Crystal record: Ag3AuIn4N4I4 (C2)

This crystal was modelled from AgInNI (I212121; itself made from AgInS2 by substitution) by replacing 25% of the Ag by Au in an ordered pattern.

How was it computed?
PBE: plane-wave DFT (VASP), gave the structure
PET-MAD-S 1.6: machine-learned potential, relaxed for itself

Computing times, on virtual CPUs of a shared server
Method | k-points | One run
PBE (VASP) | 4×4×3 | 3.9 min on 8 CPUs
PET-MAD-S 1.6 | n/a | under 1 s on 1 CPU
One run is the wall time to compute the 16-atom cell from scratch, at fixed geometry with those k-points, plus any analysis of its bands, orbitals and charges, which differs between methods.

The formation energy's elemental references include the I2 molecule.

Where are the atoms?
data_Ag3AuIn4N4I4
_symmetry_space_group_name_H-M 'C2'
_symmetry_Int_Tables_number 5
_cell_length_a 7.773
_cell_length_b 12.994
_cell_length_c 7.967
_cell_angle_alpha 90
_cell_angle_beta 90.2
_cell_angle_gamma 90
loop_
_atom_site_label
_atom_site_fract_x
_atom_site_fract_y
_atom_site_fract_z
N1 0.2341 0.6224 0.0133
N2 0.2301 0.1274 0.52
Au1 0 0.1495 0
Ag1 0 0.6654 0.5
Ag2 0.2515 0.0831 0.2563
In1 0.2439 0.0452 0.7492
In2 0 0.7095 0
In3 0 0.2141 0.5
I1 0.0041 0.3807 0.7551
I2 0.0064 0.8719 0.258

In has 2 I at 2.94 to 2.98 and 2 N at 2.12 to 2.15 Å; Ag has 2 I at 3.25 to 3.34 and 2 N at 2.16 to 2.21 Å.

What does the calculation predict?
Formation energy (eV/atom): PBE gives 0.202, PET-MAD-S 1.6 gives 0.086
Volume per atom (Å³): PBE gives 25.15, PET-MAD-S 1.6 gives 24.25
Bulk modulus (GPa): PET-MAD-S 1.6 gives 55

It has no band gap in PBE.

What is known of its stability?
At 0 K, PET-MAD-S 1.6 finds no imaginary vibration at the zone centre. In PBE it is unstable against its elements.